ZrPtZn2 (F-43m)

This crystal was built from ZrAuZn2 (F-43m) by replacing Au by Pt.

How was it computed?
The geometry is from r2SCAN (our DFT code, 500 eV cutoff) under symmetry constraints. Values from PBEsol (our DFT code) follow a separate relaxation.

Computing times, on virtual CPUs of a shared AMD EPYC server
Method | k-points | One run
r2SCAN (our DFT code) | 11×11×11 | 28 s on 1 CPU
PBEsol (our DFT code) | 11×11×11 | 16 s on 1 CPU
rSCAN (GPAW) | 11×11×11 | not given
HSE06 (our DFT code) | 9×9×9 | 39 s on 4 CPUs
One run is the wall time to compute the 4-atom cell from scratch, at fixed geometry with those k-points, plus any analysis of its bands, orbitals and charges, which differs between methods.

The plasma energy is the unscreened one, from the bands' slopes on the Fermi surface, which was sampled on a fine grid of its own, and not on the k-mesh. It is not the plasmon's energy, which is shifted by transitions between bands. Among metals that have been measured, Drude fits to optical data mostly come within 10% of such values for simple and noble metals. They are up to about 40% lower for transition metals and their compounds, and lower still for strongly correlated ones. Spin-orbit coupling can matter with Pt: in tests on metals with 5d elements, it lowered the plasma energy by 5% typically and 17% at most. The product ρλ of resistivity and mean free path follows from the Fermi surface alone, which was sampled on a fine grid of its own, and not on the k-mesh. It assumes one mean free path λ for all electrons, and gives neither ρ nor λ by itself. The smaller it is, the less resistivity a thin film's or wire's surfaces add. As a guide to real films it is rough: among metals that have been measured, fits to resistivity against thickness match it for some, and are larger for most, at times tenfold. Spin-orbit coupling can matter with Pt: in tests on W and Pt, it raised ρλ by 10 to 25%.

Where are the atoms?
{"space_group": "F-43m (No. 216)", "abc_angstrom": [6.368, 6.368, 6.368], "angles": [90, 90, 90], "sites": [["Zn", "4b", 0, 0, 0.5], ["Zn", "4d", 0.25, 0.25, 0.75], ["Zr", "4a", 0, 0, 0], ["Pt", "4c", 0.25, 0.25, 0.25]]}

What is known of its stability?
At 0 K, PBEsol finds an imaginary vibration in a supercell of 256 atoms, which may only come from too few k-points.

What does the calculation predict?
Property | Method and value
Formation energy (eV/atom) | r2SCAN gives −0.657, PBEsol gives −0.609
Volume per atom (Å³) | r2SCAN gives 16.14, PBEsol gives 15.84
Drude plasma energy (mean over directions), in eV | r2SCAN gives 2.91, PBEsol gives 2.78
Resistivity times mean free path, ρλ (mean over directions), in 10⁻¹⁶ Ω m² | r2SCAN gives 23.3, PBEsol gives 23.6

It has no band gap in r2SCAN, and the states at the Fermi level are mainly Zr d. It has none in HSE06 either.